Relaxed structures: WMoO6

The Mo and W atoms of WMoO6 were arranged in different patterns on the sites that they share. All patterns used one cell of 16 atoms with 4 of these sites, and the atoms and the lattice relaxed.

WMoO6 (Cmcm), Cmcm order with 67% unlike pairs, unstable to distortion according to a learned potential, relaxed in PBE (VASP):
{"group": "Cmcm", "cell": {"a": 7.579, "b": 8.095, "c": 7.532}, "sites": [["Mo", "4c", 0, 0.0383, 0.25], ["O", "4a", 0, 0, 0], ["O", "4b", 0, 0.5, 0], ["O", "4c", 0, 0.2457, 0.75], ["O", "4c", 0, 0.252, 0.25], ["O", "8g", 0.2494, 0.0067, 0.25], ["W", "4c", 0, 0.4618, 0.75]]}
